Relaxed structures from a DFT study of Be on In's site in In2O3 (Ia-3); C2-symmetric In site, Be relaxed off the site

They can include metastable forms, forms that only their symmetry keeps from distorting, and reference structures, such as a clean host or a free molecule. Many lattices were held, and may come from another functional.

A supercell with the defect (1 Be, 31 In and 48 O atoms, charge -1), relaxed in r2SCAN:
80
Lattice="0 0 -10.1756 0 10.1756 0 10.1756 0 0" pbc="T T T"
In 5.072 0.017 -10.151
In 7.639 2.186 -10.173
In 0.015 5.085 -10.169
In 7.632 7.307 -10.173
In 0.075 0.011 -10.094
In 2.599 8.005 -10.097
O 3.78 1.446 -9.32
O 6.516 3.73 -9.222
O 1.426 6.45 -9.197
O 8.803 8.828 -9.185
O 4.276 8.607 -9.009
O 9.246 1.413 -8.808
O 0.986 3.657 -8.829
O 6.108 6.488 -8.83
O 6.492 0.958 -8.746
O 3.75 4.184 -8.748
O 8.851 6.059 -8.747
O 1.463 9.215 -8.498
In 5.058 2.515 -7.989
In 0.009 7.622 -7.951
In 2.2 5.088 -7.632
In 7.295 5.082 -7.642
In 7.976 10.16 -7.614
In 5.032 7.672 -7.351
In 0.057 2.496 -7.281
Be 2.261 9.809 -7.22
O 1.422 0.8 -6.511
O 6.081 3.702 -6.461
O 8.853 4.097 -6.522
O 3.728 6.115 -6.518
O 6.372 9.197 -6.524
O 0.955 6.48 -6.416
O 9.17 8.732 -6.403
O 4.211 1.59 -6.329
O 3.351 8.97 -6.288
O 8.785 1.335 -6.052
O 1.427 3.692 -6.064
O 6.482 6.458 -6.073
In 5.012 0.034 -5.182
In 2.581 2.161 -5.123
In 7.619 2.89 -5.113
In 5.076 5.098 -5.111
In 10.169 5.066 -5.075
In 2.525 7.331 -5.111
In 7.583 7.969 -5.068
In 10.164 10.164 -5.05
O 6.519 1.346 -4.144
O 3.649 3.767 -4.126
O 8.739 6.43 -4.107
O 1.408 8.822 -4.052
O 4.102 6.563 -3.781
O 5.996 8.789 -3.787
O 3.739 0.961 -3.653
O 0.975 1.427 -3.747
O 9.196 3.649 -3.738
O 6.427 4.13 -3.679
O 1.332 6.062 -3.664
O 8.813 9.189 -3.639
In 5.088 2.545 -2.908
In 0 7.63 -2.845
In 7.275 0.025 -2.553
In 2.893 5.106 -2.555
In 2.204 0.01 -2.513
In 7.967 5.082 -2.541
In 0 2.533 -2.188
In 5.072 7.663 -2.202
O 3.744 9.219 -1.451
O 8.857 0.953 -1.399
O 6.081 1.437 -1.367
O 4.139 3.7 -1.378
O 1.353 4.112 -1.426
O 6.434 6.082 -1.445
O 9.206 6.508 -1.332
O 0.988 8.745 -1.248
O 1.43 1.347 -0.958
O 8.757 3.744 -0.966
O 3.653 6.44 -0.995
O 6.543 8.845 -1.001
In 2.589 2.896 -0.006
In 5.099 5.104 -0.008

A supercell with the defect (1 Be, 63 In and 96 O atoms, charge -1), relaxed in r2SCAN:
160
Lattice="-10.1756 -10.1756 0 -10.1756 0 -10.1756 0 -10.1756 -10.1756" pbc="T T T"
In -20.277 -20.343 -20.276
O -11.552 -11.52 -19.369
O -14.284 -13.811 -19.014
O -16.608 -16.171 -18.936
In -13.068 -15.266 -17.818
In -12.366 -10.188 -17.792
In -15.268 -12.723 -17.454
In -10.122 -7.68 -17.461
Be -7.913 -10.537 -17.414
O -16.622 -14.288 -16.679
O -13.924 -11.141 -16.687
O -8.753 -9.369 -16.703
O -14.273 -16.653 -16.636
O -11.156 -11.617 -16.587
O -16.141 -18.753 -16.492
O -18.934 -16.654 -16.24
O -13.848 -13.912 -16.233
O -11.564 -8.835 -16.229
In -15.344 -20.323 -15.364
In -12.746 -17.468 -15.278
In -15.278 -15.283 -15.271
In -10.184 -15.28 -15.251
In -7.604 -8.018 -15.301
In -10.181 -5.096 -15.263
In -17.811 -13.066 -15.245
In -12.733 -12.384 -15.249
In -10.177 -10.186 -15.237
O -13.848 -19.012 -14.302
O -16.714 -16.609 -14.273
O -11.612 -13.93 -14.283
O -8.757 -11.53 -14.258
O -13.829 -8.826 -14.31
O -11.16 -16.707 -13.915
O -16.232 -13.836 -13.922
O -14.3 -11.597 -13.923
O -9.202 -8.745 -13.929
O -11.148 -6.514 -13.918
O -13.933 -16.241 -13.838
O -19.019 -14.294 -13.831
O -8.839 -14.29 -13.846
O -11.524 -11.156 -13.823
O -6.44 -9.242 -13.824
In -15.281 -17.825 -13.079
In -10.183 -12.734 -13.047
In -17.462 -15.264 -12.714
In -12.388 -15.277 -12.715
In -13.067 -10.172 -12.711
In -7.982 -10.175 -12.704
In -2.903 -10.157 -12.736
In -12.38 -5.083 -12.721
In -10.186 -17.823 -12.362
In -15.275 -12.711 -12.361
In -5.099 -12.7 -12.392
In -10.172 -7.631 -12.376
O -11.514 -19.406 -11.575
O -8.827 -16.24 -11.606
O -13.926 -14.295 -11.606
O -16.608 -11.141 -11.649
O -6.438 -11.141 -11.58
O -11.507 -9.2 -11.602
O -8.834 -6.06 -11.597
O -11.153 -13.851 -11.511
O -9.212 -11.605 -11.504
O -4.124 -8.751 -11.519
O -14.27 -8.74 -11.542
O -6.056 -6.533 -11.509
O -11.147 -3.657 -11.516
O -19.364 -11.606 -11.44
O -16.704 -13.936 -11.152
O -6.516 -13.9 -11.164
O -13.82 -11.514 -11.164
O -3.656 -11.513 -11.159
O -11.604 -16.618 -11.14
O -8.747 -8.831 -11.14
O -11.6 -6.425 -11.148
In -7.598 -17.46 -10.185
In -10.172 -15.275 -10.171
In -5.083 -15.249 -10.183
In -12.736 -13.063 -10.171
In -7.634 -12.378 -10.166
In -15.289 -10.158 -10.154
In -10.181 -10.176 -10.167
In -5.086 -10.178 -10.172
In -12.726 -7.971 -10.172
In -2.537 -7.997 -10.175
In -7.628 -7.287 -10.172
In -10.172 -5.082 -10.173
In -5.089 -5.089 -10.175
In -12.711 -2.871 -10.177
In -17.758 -12.348 -10.109
O -16.584 -8.734 -9.322
O -8.754 -13.918 -9.2
O -11.604 -11.527 -9.196
O -6.512 -8.833 -9.198
O -3.661 -6.46 -9.208
O -13.842 -6.42 -9.219
O -8.753 -3.731 -9.2
O -16.075 -11.756 -9.028
O -9.199 -16.701 -8.832
O -14.263 -13.89 -8.821
O -6.061 -11.601 -8.819
O -0.954 -8.766 -8.81
O -11.131 -8.75 -8.829
O -9.202 -6.51 -8.828
O -11.521 -4.113 -8.75
O -11.509 -14.299 -8.746
O -8.836 -11.15 -8.735
O -13.881 -9.201 -8.749
O -3.731 -9.224 -8.745
O -6.432 -6.058 -8.735
O -8.713 -0.957 -8.518
In -10.187 -12.726 -7.969
In -15.309 -7.66 -7.986
In -5.081 -7.637 -7.976
In -10.163 -2.55 -7.958
In -7.979 -15.27 -7.633
In -12.392 -10.181 -7.629
In -7.291 -10.177 -7.624
In -7.979 -5.083 -7.63
In -2.883 -5.093 -7.63
In -5.151 -2.5 -7.359
In -10.178 -7.636 -7.285
O -13.984 -11.162 -6.526
O -8.837 -9.214 -6.5
O -11.513 -6.064 -6.516
O -1.336 -6.076 -6.521
O -6.441 -4.065 -6.526
O -9.21 -13.848 -6.425
O -11.179 -11.608 -6.423
O -6.06 -8.751 -6.435
O -4.12 -6.511 -6.433
O -9.224 -3.686 -6.423
O -6.821 -1.206 -6.309
O -11.61 -8.841 -6.057
O -8.746 -6.438 -6.059
O -3.689 -3.727 -6.073
O -6.526 -11.518 -6.045
In -12.763 -12.377 -5.082
In -10.193 -10.18 -5.077
In -5.091 -10.172 -5.08
In -7.632 -7.974 -5.083
In -2.537 -7.285 -5.098
In -5.093 -5.062 -5.103
In -7.654 -2.843 -5.129
O -8.767 -11.523 -4.088
O -6.51 -6.411 -4.141
O -1.434 -3.738 -4.116
O -6.083 -3.617 -3.778
O -4.176 -1.394 -3.782
O -11.54 -11.156 -3.653
O -6.435 -9.182 -3.665
O -9.21 -8.756 -3.737
O -3.741 -6.043 -3.678
In -10.176 -12.71 -2.86
In -5.077 -7.616 -2.892
In -7.292 -5.072 -2.561
In -7.974 -10.171 -2.528
O -6.045 -6.463 -1.386
O -3.744 -4.093 -1.44
O -8.756 -8.832 -0.964

A supercell with the defect (1 Be, 31 In and 48 O atoms, charge -1), relaxed in HSE06:
80
Lattice="0 0 -10.1514 0 10.1514 0 10.1514 0 0" pbc="T T T"
In 0.064 0.008 -10.071
In 5.053 0.012 -10.126
In 7.613 2.176 -10.149
In 0.008 5.069 -10.144
In 7.607 7.285 -10.149
In 2.586 7.981 -10.073
O 3.781 1.454 -9.314
O 6.494 3.717 -9.198
O 1.414 6.431 -9.173
O 8.775 8.803 -9.161
O 4.256 8.581 -8.988
O 9.218 1.405 -8.786
O 0.978 3.646 -8.807
O 6.089 6.469 -8.811
O 6.473 0.953 -8.727
O 3.733 4.173 -8.729
O 8.822 6.042 -8.726
O 1.447 9.184 -8.472
In 5.04 2.507 -7.972
In 0.001 7.6 -7.931
In 2.187 5.073 -7.614
In 7.269 5.068 -7.624
In 7.952 10.133 -7.596
In 0.047 2.489 -7.262
In 5.011 7.651 -7.334
Be 2.241 9.775 -7.192
O 1.407 0.794 -6.489
O 8.823 4.085 -6.504
O 3.712 6.1 -6.501
O 6.345 9.171 -6.508
O 6.063 3.693 -6.445
O 0.946 6.458 -6.401
O 9.135 8.709 -6.387
O 4.197 1.587 -6.313
O 3.331 8.941 -6.265
O 1.415 3.677 -6.052
O 6.459 6.441 -6.06
O 8.757 1.33 -6.04
In 4.997 0.037 -5.169
In 2.57 2.152 -5.112
In 7.594 2.883 -5.099
In 5.058 5.085 -5.099
In 10.137 5.051 -5.062
In 2.509 7.308 -5.097
In 7.556 7.948 -5.056
In 10.131 10.137 -5.035
O 6.498 1.344 -4.131
O 3.636 3.756 -4.115
O 8.711 6.413 -4.094
O 1.393 8.796 -4.037
O 4.082 6.545 -3.772
O 5.977 8.767 -3.778
O 0.967 1.419 -3.735
O 9.167 3.639 -3.727
O 6.407 4.117 -3.671
O 1.321 6.045 -3.655
O 3.723 0.96 -3.645
O 8.784 9.163 -3.63
In 5.07 2.538 -2.901
In 10.143 7.609 -2.838
In 2.192 0.008 -2.507
In 7.25 0.021 -2.546
In 2.881 5.091 -2.55
In 7.942 5.067 -2.535
In 10.146 2.524 -2.18
In 5.053 7.643 -2.197
O 8.828 0.952 -1.395
O 6.064 1.429 -1.366
O 4.122 3.691 -1.378
O 1.344 4.098 -1.42
O 6.412 6.065 -1.441
O 3.727 9.192 -1.448
O 9.176 6.489 -1.329
O 0.98 8.723 -1.241
O 1.418 1.34 -0.956
O 8.73 3.732 -0.965
O 3.64 6.421 -0.996
O 6.519 8.819 -1.001
In 2.576 2.89 -0.008
In 5.08 5.088 -0.009

A supercell with the defect (1 Be, 31 In and 48 O atoms, charge -1), relaxed in PBEsol:
80
Lattice="0 0 -10.1698 0 10.1698 0 10.1698 0 0" pbc="T T T"
In 7.627 2.18 -10.167
In 0.008 5.078 -10.162
In 7.621 7.298 -10.167
In 0.069 0.007 -10.087
In 5.059 0.017 -10.145
In 2.59 7.999 -10.092
O 3.757 1.432 -9.299
O 6.503 3.725 -9.213
O 1.417 6.443 -9.19
O 8.791 8.821 -9.179
O 4.259 8.61 -8.994
O 9.23 1.408 -8.803
O 0.98 3.652 -8.823
O 6.096 6.482 -8.825
O 6.477 0.958 -8.742
O 3.742 4.175 -8.743
O 8.838 6.055 -8.743
O 1.457 9.209 -8.5
In 5.047 2.511 -7.985
In 0.005 7.618 -7.949
In 2.19 5.082 -7.628
In 7.282 5.076 -7.637
In 7.966 10.153 -7.611
In 0.05 2.491 -7.274
In 5.021 7.665 -7.343
Be 2.273 9.81 -7.224
O 1.415 0.802 -6.509
O 6.068 3.695 -6.454
O 8.84 4.09 -6.517
O 3.72 6.108 -6.512
O 6.364 9.187 -6.517
O 0.95 6.473 -6.413
O 9.157 8.726 -6.4
O 4.191 1.573 -6.335
O 3.349 8.961 -6.282
O 1.419 3.689 -6.06
O 6.469 6.451 -6.073
O 8.774 1.332 -6.05
In 5.003 0.029 -5.177
In 2.572 2.156 -5.119
In 7.608 2.887 -5.108
In 5.066 5.094 -5.106
In 10.157 5.06 -5.072
In 2.517 7.324 -5.109
In 7.571 7.964 -5.066
In 10.154 10.155 -5.051
O 6.505 1.343 -4.14
O 3.643 3.761 -4.122
O 8.728 6.424 -4.104
O 1.398 8.815 -4.05
O 4.092 6.555 -3.776
O 5.987 8.783 -3.782
O 3.73 0.959 -3.652
O 0.968 1.422 -3.745
O 9.183 3.646 -3.735
O 6.418 4.124 -3.678
O 1.325 6.058 -3.665
O 8.801 9.18 -3.639
In 5.079 2.541 -2.908
In 10.162 7.623 -2.846
In 7.263 0.021 -2.551
In 2.886 5.101 -2.553
In 2.193 0.007 -2.512
In 7.958 5.077 -2.54
In 10.163 2.528 -2.184
In 5.063 7.656 -2.197
O 8.844 0.95 -1.395
O 6.069 1.432 -1.364
O 4.129 3.695 -1.377
O 1.346 4.106 -1.422
O 6.424 6.076 -1.442
O 3.733 9.21 -1.445
O 9.193 6.5 -1.332
O 0.981 8.738 -1.25
O 1.42 1.343 -0.958
O 8.746 3.739 -0.966
O 3.647 6.434 -0.993
O 6.528 8.838 -0.999
In 2.582 2.892 -0.006
In 5.089 5.099 -0.007
